Relaxed structures: C16H6N4O4

Hydrostatic pressure was applied to C16H6N4O4. The atoms and the lattice relaxed at each pressure.

C16H6N4O4 (P21), relaxed in r2SCAN+D3(BJ) (our DFT code) (doubtful: two programs disagree under rVV10):
{"group": "P2_1", "cell": {"a": 3.72, "b": 8.427, "c": 20.188, "beta": 91.41}, "sites": [["C", "2a", 0.1759, 0.3722, 0.7923], ["C", "2a", 0.2258, 0.6378, 0.8793], ["C", "2a", 0.2371, 0.7673, 0.9197], ["C", "2a", 0.2509, 0.4484, 0.3004], ["C", "2a", 0.2963, 0.1812, 0.3855], ["C", "2a", 0.3259, 0.5168, 0.77], ["C", "2a", 0.329, 0.0494, 0.4246], ["C", "2a", 0.3448, 0.6478, 0.8133], ["C", "2a", 0.3745, 0.911, 0.8952], ["C", "2a", 0.3974, 0.3047, 0.2765], ["C", "2a", 0.415, 0.1726, 0.3195], ["C", "2a", 0.4207, 0.3927, 0.6613], ["C", "2a", 0.4423, 0.5254, 0.7042], ["C", "2a", 0.4687, 0.9042, 0.4024], ["C", "2a", 0.485, 0.7957, 0.7894], ["C", "2a", 0.4998, 0.9283, 0.8325], ["H", "2a", 0.1249, 0.526, 0.8976], ["H", "2a", 0.1462, 0.761, 0.97], ["H", "2a", 0.1879, 0.2901, 0.4051], ["H", "2a", 0.3133, 0.2817, 0.679], ["H", "2a", 0.3932, 0.5412, 0.1834], ["H", "2a", 0.4811, 0.8038, 0.4353], ["N", "2a", 0.0457, 0.2547, 0.8089], ["N", "2a", 0.1212, 0.5625, 0.3208], ["N", "2a", 0.2194, 0.0599, 0.4937], ["N", "2a", 0.3773, 0.0491, 0.9396], ["O", "2a", 0.0163, 0.168, 0.5086], ["O", "2a", 0.2075, 0.0371, 0.9907], ["O", "2a", 0.34, 0.9609, 0.5325], ["O", "2a", 0.455, 0.6666, 0.0766]]}

C16H6N4O4 (P21), relaxed in rVV10 (our DFT code) (doubtful: two programs disagree under rVV10):
{"group": "P2_1", "cell": {"a": 3.727, "b": 8.413, "c": 20.22, "beta": 91.56}, "sites": [["C", "2a", 0.1747, 0.3697, 0.7924], ["C", "2a", 0.2272, 0.6372, 0.8798], ["C", "2a", 0.2385, 0.7677, 0.9204], ["C", "2a", 0.2502, 0.4505, 0.3007], ["C", "2a", 0.2967, 0.1812, 0.3862], ["C", "2a", 0.3254, 0.5152, 0.77], ["C", "2a", 0.3291, 0.0484, 0.4256], ["C", "2a", 0.3456, 0.6472, 0.8135], ["C", "2a", 0.376, 0.9126, 0.8959], ["C", "2a", 0.397, 0.3057, 0.2767], ["C", "2a", 0.4155, 0.1725, 0.3199], ["C", "2a", 0.4186, 0.3906, 0.6606], ["C", "2a", 0.4412, 0.5241, 0.7039], ["C", "2a", 0.47, 0.9022, 0.4033], ["C", "2a", 0.486, 0.7963, 0.7895], ["C", "2a", 0.4984, 0.4299, 0.1671], ["H", "2a", 0.1264, 0.5245, 0.8983], ["H", "2a", 0.1473, 0.7612, 0.9709], ["H", "2a", 0.1883, 0.2912, 0.4058], ["H", "2a", 0.3094, 0.2787, 0.6781], ["H", "2a", 0.3903, 0.5435, 0.183], ["H", "2a", 0.4828, 0.8009, 0.4363], ["N", "2a", 0.0436, 0.2511, 0.8092], ["N", "2a", 0.1193, 0.5658, 0.3211], ["N", "2a", 0.2182, 0.0589, 0.4951], ["N", "2a", 0.3769, 0.0521, 0.9405], ["O", "2a", 0.0111, 0.1685, 0.51], ["O", "2a", 0.2043, 0.0398, 0.9922], ["O", "2a", 0.3406, 0.9587, 0.5347], ["O", "2a", 0.4551, 0.6723, 0.0758]]}

C16H6N4O4 (P21), relaxed in HSE06+D3(BJ) (our DFT code):
{"group": "P2_1", "cell": {"a": 3.789, "b": 8.396, "c": 20.55, "beta": 90.58}, "sites": [["C", "2a", 0.171, 0.1293, 0.2074], ["C", "2a", 0.2187, 0.8659, 0.1213], ["C", "2a", 0.2326, 0.7381, 0.081], ["C", "2a", 0.2474, 0.0518, 0.7021], ["C", "2a", 0.3051, 0.3148, 0.6169], ["C", "2a", 0.3198, 0.9835, 0.2296], ["C", "2a", 0.34, 0.4444, 0.5779], ["C", "2a", 0.3401, 0.8543, 0.1865], ["C", "2a", 0.3754, 0.5942, 0.1046], ["C", "2a", 0.3982, 0.1961, 0.7255], ["C", "2a", 0.4091, 0.104, 0.3377], ["C", "2a", 0.4206, 0.3258, 0.6825], ["C", "2a", 0.4347, 0.973, 0.2946], ["C", "2a", 0.4817, 0.5902, 0.5995], ["C", "2a", 0.4844, 0.7067, 0.2095], ["C", "2a", 0.4976, 0.0756, 0.8337], ["H", "2a", 0.1131, 0.9777, 0.1037], ["H", "2a", 0.1397, 0.7457, 0.0313], ["H", "2a", 0.1965, 0.205, 0.5977], ["H", "2a", 0.2989, 0.2154, 0.3206], ["H", "2a", 0.3867, 0.9626, 0.8184], ["H", "2a", 0.4991, 0.6891, 0.5663], ["N", "2a", 0.0454, 0.2472, 0.1906], ["N", "2a", 0.1162, 0.9379, 0.6823], ["N", "2a", 0.2324, 0.4311, 0.5096], ["N", "2a", 0.3821, 0.4582, 0.0601], ["O", "2a", 0.0352, 0.3229, 0.4947], ["O", "2a", 0.2163, 0.4716, 0.0094], ["O", "2a", 0.3494, 0.528, 0.472], ["O", "2a", 0.4507, 0.8418, 0.9241]]}

C16H6N4O4 (P21), at 1.5 GPa, relaxed in r2SCAN+D3(BJ) (our DFT code):
{"group": "P2_1", "cell": {"a": 3.56, "b": 8.356, "c": 19.694, "beta": 93.27}, "sites": [["C", "2a", 0.1725, 0.371, 0.7927], ["C", "2a", 0.2283, 0.64, 0.8811], ["C", "2a", 0.2365, 0.772, 0.9216], ["C", "2a", 0.2498, 0.4511, 0.303], ["C", "2a", 0.2857, 0.1782, 0.3881], ["C", "2a", 0.319, 0.0438, 0.4273], ["C", "2a", 0.3297, 0.516, 0.7703], ["C", "2a", 0.3478, 0.6493, 0.814], ["C", "2a", 0.3714, 0.9171, 0.8961], ["C", "2a", 0.3954, 0.3063, 0.278], ["C", "2a", 0.4087, 0.1714, 0.3212], ["C", "2a", 0.4285, 0.3876, 0.6606], ["C", "2a", 0.4484, 0.5232, 0.7035], ["C", "2a", 0.4596, 0.8976, 0.4042], ["C", "2a", 0.4854, 0.7986, 0.789], ["C", "2a", 0.4968, 0.934, 0.8322], ["H", "2a", 0.1297, 0.5269, 0.9001], ["H", "2a", 0.1447, 0.767, 0.9728], ["H", "2a", 0.1744, 0.2876, 0.4083], ["H", "2a", 0.3204, 0.2758, 0.6789], ["H", "2a", 0.3976, 0.5481, 0.1844], ["H", "2a", 0.4699, 0.7952, 0.4373], ["N", "2a", 0.031, 0.2535, 0.8085], ["N", "2a", 0.1175, 0.5656, 0.3243], ["N", "2a", 0.209, 0.052, 0.4976], ["N", "2a", 0.3694, 0.0567, 0.9408], ["O", "2a", 0.0039, 0.1622, 0.5129], ["O", "2a", 0.2016, 0.0428, 0.9932], ["O", "2a", 0.3313, 0.9493, 0.5371], ["O", "2a", 0.4698, 0.678, 0.0761]]}

C16H6N4O4 (P21), at 1.5 GPa, relaxed in rVV10 (our DFT code):
{"group": "P2_1", "cell": {"a": 3.587, "b": 8.357, "c": 19.71, "beta": 93.54}, "sites": [["C", "2a", 0.1731, 0.3695, 0.7928], ["C", "2a", 0.2311, 0.6402, 0.8815], ["C", "2a", 0.2381, 0.7733, 0.9221], ["C", "2a", 0.2459, 0.4522, 0.3032], ["C", "2a", 0.2829, 0.1773, 0.3886], ["C", "2a", 0.3172, 0.0421, 0.4282], ["C", "2a", 0.3318, 0.5148, 0.7704], ["C", "2a", 0.351, 0.6491, 0.8141], ["C", "2a", 0.3733, 0.9191, 0.8965], ["C", "2a", 0.392, 0.3067, 0.2782], ["C", "2a", 0.406, 0.1708, 0.3215], ["C", "2a", 0.4285, 0.3858, 0.66], ["C", "2a", 0.4501, 0.5219, 0.7033], ["C", "2a", 0.4598, 0.8956, 0.405], ["C", "2a", 0.4888, 0.7991, 0.7891], ["C", "2a", 0.4999, 0.9355, 0.8324], ["H", "2a", 0.1323, 0.5266, 0.9006], ["H", "2a", 0.1446, 0.7686, 0.9733], ["H", "2a", 0.1706, 0.2872, 0.4088], ["H", "2a", 0.3183, 0.2734, 0.6781], ["H", "2a", 0.3935, 0.55, 0.1842], ["H", "2a", 0.4717, 0.7925, 0.4382], ["N", "2a", 0.0293, 0.2516, 0.8087], ["N", "2a", 0.112, 0.5676, 0.3242], ["N", "2a", 0.2066, 0.0499, 0.4988], ["N", "2a", 0.368, 0.0602, 0.9413], ["O", "2a", 0.0022, 0.6611, 0.4857], ["O", "2a", 0.1967, 0.0463, 0.9941], ["O", "2a", 0.3309, 0.946, 0.5392], ["O", "2a", 0.4716, 0.6839, 0.0757]]}

C16H6N4O4 (P21), at 1.5 GPa, relaxed in HSE06+D3(BJ) (our DFT code):
{"group": "P2_1", "cell": {"a": 3.603, "b": 8.346, "c": 19.773, "beta": 92.44}, "sites": [["C", "2a", 0.1688, 0.3715, 0.7925], ["C", "2a", 0.2232, 0.6396, 0.8805], ["C", "2a", 0.2329, 0.7707, 0.921], ["C", "2a", 0.2472, 0.4506, 0.3023], ["C", "2a", 0.2884, 0.1791, 0.3876], ["C", "2a", 0.3201, 0.0455, 0.4266], ["C", "2a", 0.3263, 0.5168, 0.7701], ["C", "2a", 0.3445, 0.6493, 0.8136], ["C", "2a", 0.3704, 0.9156, 0.8958], ["C", "2a", 0.3958, 0.3056, 0.2775], ["C", "2a", 0.4104, 0.1717, 0.3207], ["C", "2a", 0.4263, 0.3889, 0.6608], ["C", "2a", 0.4458, 0.5241, 0.7037], ["C", "2a", 0.4599, 0.8992, 0.4035], ["C", "2a", 0.4845, 0.7978, 0.789], ["C", "2a", 0.4969, 0.9327, 0.8324], ["H", "2a", 0.1222, 0.5268, 0.8992], ["H", "2a", 0.1406, 0.7653, 0.972], ["H", "2a", 0.1787, 0.2888, 0.4077], ["H", "2a", 0.3171, 0.2771, 0.679], ["H", "2a", 0.3954, 0.5467, 0.184], ["H", "2a", 0.4694, 0.797, 0.4365], ["N", "2a", 0.0293, 0.2546, 0.8086], ["N", "2a", 0.1142, 0.5647, 0.323], ["N", "2a", 0.2117, 0.0542, 0.4966], ["N", "2a", 0.3707, 0.0542, 0.9407], ["O", "2a", 0.0121, 0.1639, 0.5121], ["O", "2a", 0.2071, 0.0395, 0.9928], ["O", "2a", 0.3307, 0.9524, 0.5353], ["O", "2a", 0.4697, 0.6742, 0.076]]}

C16H6N4O4 (P21), at 3 GPa, relaxed in r2SCAN+D3(BJ) (our DFT code):
{"group": "P2_1", "cell": {"a": 3.471, "b": 8.302, "c": 19.386, "beta": 94.49}, "sites": [["C", "2a", 0.1711, 0.3699, 0.7928], ["C", "2a", 0.23, 0.6407, 0.8822], ["C", "2a", 0.2345, 0.7745, 0.9228], ["C", "2a", 0.2477, 0.4527, 0.3044], ["C", "2a", 0.276, 0.1765, 0.3894], ["C", "2a", 0.3126, 0.0407, 0.429], ["C", "2a", 0.3338, 0.5152, 0.7706], ["C", "2a", 0.3513, 0.6499, 0.8144], ["C", "2a", 0.368, 0.9205, 0.8967], ["C", "2a", 0.3925, 0.3072, 0.2788], ["C", "2a", 0.4026, 0.1706, 0.322], ["C", "2a", 0.432, 0.3847, 0.6599], ["C", "2a", 0.4534, 0.5217, 0.7031], ["C", "2a", 0.4568, 0.8943, 0.4056], ["C", "2a", 0.4868, 0.8003, 0.7889], ["C", "2a", 0.4946, 0.9374, 0.8321], ["H", "2a", 0.1329, 0.5267, 0.9015], ["H", "2a", 0.1403, 0.7705, 0.9743], ["H", "2a", 0.1604, 0.2861, 0.4096], ["H", "2a", 0.3211, 0.2726, 0.6785], ["H", "2a", 0.4015, 0.5524, 0.1849], ["H", "2a", 0.47, 0.7913, 0.439], ["N", "2a", 0.0204, 0.2526, 0.808], ["N", "2a", 0.1137, 0.5676, 0.3261], ["N", "2a", 0.2023, 0.0475, 0.4998], ["N", "2a", 0.3604, 0.0612, 0.9415], ["O", "2a", 0.0049, 0.6588, 0.4846], ["O", "2a", 0.1921, 0.0457, 0.9945], ["O", "2a", 0.3268, 0.9429, 0.5399], ["O", "2a", 0.4839, 0.685, 0.0757]]}

C16H6N4O4 (P21), at 3 GPa, relaxed in rVV10 (our DFT code):
{"group": "P2_1", "cell": {"a": 3.49, "b": 8.316, "c": 19.451, "beta": 94.45}, "sites": [["C", "2a", 0.174, 0.3685, 0.7928], ["C", "2a", 0.2369, 0.6402, 0.8826], ["C", "2a", 0.2408, 0.7746, 0.9232], ["C", "2a", 0.244, 0.4539, 0.3046], ["C", "2a", 0.274, 0.1763, 0.3901], ["C", "2a", 0.3127, 0.0402, 0.43], ["C", "2a", 0.3372, 0.5141, 0.7705], ["C", "2a", 0.3569, 0.6492, 0.8146], ["C", "2a", 0.3728, 0.9214, 0.897], ["C", "2a", 0.3881, 0.3075, 0.2791], ["C", "2a", 0.3998, 0.1704, 0.3225], ["C", "2a", 0.4302, 0.384, 0.6592], ["C", "2a", 0.4553, 0.521, 0.7027], ["C", "2a", 0.4601, 0.8938, 0.4066], ["C", "2a", 0.4918, 0.8003, 0.7889], ["C", "2a", 0.4996, 0.938, 0.8322], ["H", "2a", 0.141, 0.5256, 0.9022], ["H", "2a", 0.1467, 0.7706, 0.9749], ["H", "2a", 0.1569, 0.2862, 0.4103], ["H", "2a", 0.3166, 0.2715, 0.6775], ["H", "2a", 0.3961, 0.5535, 0.1849], ["H", "2a", 0.4773, 0.7907, 0.4403], ["N", "2a", 0.0226, 0.2506, 0.8081], ["N", "2a", 0.1104, 0.5703, 0.3259], ["N", "2a", 0.2011, 0.0465, 0.5012], ["N", "2a", 0.3617, 0.0631, 0.9418], ["O", "2a", 0.0097, 0.6588, 0.4829], ["O", "2a", 0.1901, 0.0474, 0.9954], ["O", "2a", 0.3258, 0.9404, 0.5418], ["O", "2a", 0.4835, 0.6894, 0.0755]]}

C16H6N4O4 (P21), at 4.5 GPa, relaxed in r2SCAN+D3(BJ) (our DFT code):
{"group": "P2_1", "cell": {"a": 3.403, "b": 8.261, "c": 19.137, "beta": 94.71}, "sites": [["C", "2a", 0.0477, 0.6083, 0.5936], ["C", "2a", 0.0583, 0.546, 0.3054], ["C", "2a", 0.0773, 0.3298, 0.6774], ["C", "2a", 0.1126, 0.192, 0.7206], ["C", "2a", 0.1199, 0.8245, 0.3903], ["C", "2a", 0.1217, 0.9615, 0.43], ["C", "2a", 0.2245, 0.6174, 0.6597], ["C", "2a", 0.2464, 0.4793, 0.7029], ["C", "2a", 0.3029, 0.1984, 0.7887], ["C", "2a", 0.309, 0.7234, 0.0765], ["C", "2a", 0.3403, 0.0601, 0.832], ["C", "2a", 0.347, 0.8585, 0.1171], ["C", "2a", 0.3772, 0.1311, 0.2072], ["C", "2a", 0.4348, 0.4854, 0.7708], ["C", "2a", 0.4622, 0.3496, 0.8148], ["C", "2a", 0.468, 0.5769, 0.103], ["H", "2a", 0.0281, 0.7118, 0.5599], ["H", "2a", 0.1609, 0.7266, 0.0247], ["H", "2a", 0.22, 0.9445, 0.8146], ["H", "2a", 0.2311, 0.9733, 0.0976], ["H", "2a", 0.2583, 0.7149, 0.4106], ["H", "2a", 0.3548, 0.7299, 0.6784], ["N", "2a", 0.205, 0.2482, 0.1925], ["N", "2a", 0.2166, 0.431, 0.3272], ["N", "2a", 0.3024, 0.9556, 0.5014], ["N", "2a", 0.4123, 0.4358, 0.058], ["O", "2a", 0.1917, 0.4528, 0.0044], ["O", "2a", 0.2184, 0.0622, 0.5418], ["O", "2a", 0.4185, 0.8101, 0.9248], ["O", "2a", 0.4741, 0.3432, 0.4828]]}

C16H6N4O4 (P21), at 4.5 GPa, relaxed in rVV10 (Quantum ESPRESSO):
{"group": "P2_1", "cell": {"a": 3.416, "b": 8.275, "c": 19.129, "beta": 94.47}, "sites": [["C", "2a", 0.0484, 0.6099, 0.5926], ["C", "2a", 0.0602, 0.5449, 0.3055], ["C", "2a", 0.0742, 0.3304, 0.6769], ["C", "2a", 0.1097, 0.1916, 0.7203], ["C", "2a", 0.1236, 0.8257, 0.391], ["C", "2a", 0.1241, 0.9632, 0.4312], ["C", "2a", 0.2246, 0.6189, 0.6591], ["C", "2a", 0.2446, 0.4803, 0.7026], ["C", "2a", 0.3003, 0.198, 0.7887], ["C", "2a", 0.3103, 0.7221, 0.076], ["C", "2a", 0.3385, 0.0587, 0.832], ["C", "2a", 0.35, 0.8582, 0.1166], ["C", "2a", 0.3771, 0.1317, 0.207], ["C", "2a", 0.433, 0.4863, 0.7708], ["C", "2a", 0.4594, 0.3497, 0.815], ["C", "2a", 0.4693, 0.5749, 0.1026], ["H", "2a", 0.0315, 0.7143, 0.5587], ["H", "2a", 0.16, 0.725, 0.0239], ["H", "2a", 0.2168, 0.9423, 0.8144], ["H", "2a", 0.234, 0.9738, 0.0968], ["H", "2a", 0.2646, 0.7153, 0.4113], ["H", "2a", 0.3577, 0.7322, 0.6778], ["N", "2a", 0.2012, 0.2493, 0.1923], ["N", "2a", 0.2201, 0.4285, 0.3272], ["N", "2a", 0.307, 0.9582, 0.5029], ["N", "2a", 0.4106, 0.4327, 0.0574], ["O", "2a", 0.1874, 0.4502, 0.0033], ["O", "2a", 0.2231, 0.0665, 0.5439], ["O", "2a", 0.4221, 0.8046, 0.925], ["O", "2a", 0.4672, 0.3445, 0.481]]}

C16H6N4O4 (P21), at 4.5 GPa, relaxed in HSE06+D3(BJ) (our DFT code):
{"group": "P2_1", "cell": {"a": 3.421, "b": 8.248, "c": 19.203, "beta": 94.86}, "sites": [["C", "2a", 0.1641, 0.3695, 0.7929], ["C", "2a", 0.2222, 0.6416, 0.8824], ["C", "2a", 0.2267, 0.7758, 0.923], ["C", "2a", 0.2462, 0.4539, 0.3046], ["C", "2a", 0.2747, 0.1761, 0.3899], ["C", "2a", 0.3095, 0.0395, 0.4293], ["C", "2a", 0.3302, 0.5155, 0.7706], ["C", "2a", 0.3463, 0.6506, 0.8145], ["C", "2a", 0.3629, 0.9224, 0.8968], ["C", "2a", 0.3941, 0.3074, 0.2789], ["C", "2a", 0.4032, 0.1705, 0.3222], ["C", "2a", 0.4332, 0.3831, 0.6601], ["C", "2a", 0.4524, 0.5214, 0.7031], ["C", "2a", 0.4529, 0.8922, 0.4055], ["C", "2a", 0.4831, 0.8011, 0.7888], ["C", "2a", 0.4901, 0.9393, 0.8322], ["H", "2a", 0.1231, 0.527, 0.9017], ["H", "2a", 0.1306, 0.7723, 0.9748], ["H", "2a", 0.1591, 0.2862, 0.4104], ["H", "2a", 0.3216, 0.2705, 0.6788], ["H", "2a", 0.4038, 0.5549, 0.1849], ["H", "2a", 0.4631, 0.7883, 0.4389], ["N", "2a", 0.0097, 0.2526, 0.8079], ["N", "2a", 0.1086, 0.5685, 0.3261], ["N", "2a", 0.2008, 0.0457, 0.5006], ["N", "2a", 0.3568, 0.0625, 0.9423], ["O", "2a", 0.0019, 0.6578, 0.4834], ["O", "2a", 0.1953, 0.0449, 0.9958], ["O", "2a", 0.3225, 0.9399, 0.5402], ["O", "2a", 0.492, 0.6869, 0.0748]]}

C16H6N4O4 (P21), at 6 GPa, relaxed in rVV10 (our DFT code):
{"group": "P2_1", "cell": {"a": 3.376, "b": 8.255, "c": 18.944, "beta": 93.85}, "sites": [["C", "2a", 0.0473, 0.6106, 0.592], ["C", "2a", 0.0606, 0.5441, 0.3061], ["C", "2a", 0.0722, 0.3304, 0.6766], ["C", "2a", 0.1091, 0.1913, 0.72], ["C", "2a", 0.1262, 0.9639, 0.4319], ["C", "2a", 0.1271, 0.8259, 0.3916], ["C", "2a", 0.2229, 0.6197, 0.6588], ["C", "2a", 0.2421, 0.4806, 0.7024], ["C", "2a", 0.3001, 0.1974, 0.7887], ["C", "2a", 0.3098, 0.7218, 0.0755], ["C", "2a", 0.3401, 0.0576, 0.8319], ["C", "2a", 0.3517, 0.8583, 0.116], ["C", "2a", 0.3777, 0.1323, 0.207], ["C", "2a", 0.4305, 0.4864, 0.771], ["C", "2a", 0.4571, 0.3496, 0.8153], ["C", "2a", 0.4674, 0.5742, 0.1023], ["H", "2a", 0.0315, 0.7147, 0.5578], ["H", "2a", 0.1586, 0.7241, 0.0234], ["H", "2a", 0.2205, 0.9412, 0.8142], ["H", "2a", 0.2374, 0.974, 0.0962], ["H", "2a", 0.2693, 0.7159, 0.4118], ["H", "2a", 0.3561, 0.7327, 0.6775], ["N", "2a", 0.1979, 0.2491, 0.1926], ["N", "2a", 0.221, 0.4276, 0.3274], ["N", "2a", 0.309, 0.9594, 0.5039], ["N", "2a", 0.4056, 0.4321, 0.057], ["O", "2a", 0.1816, 0.4506, 0.0026], ["O", "2a", 0.2262, 0.069, 0.5452], ["O", "2a", 0.4304, 0.8025, 0.9255], ["O", "2a", 0.465, 0.345, 0.4796]]}
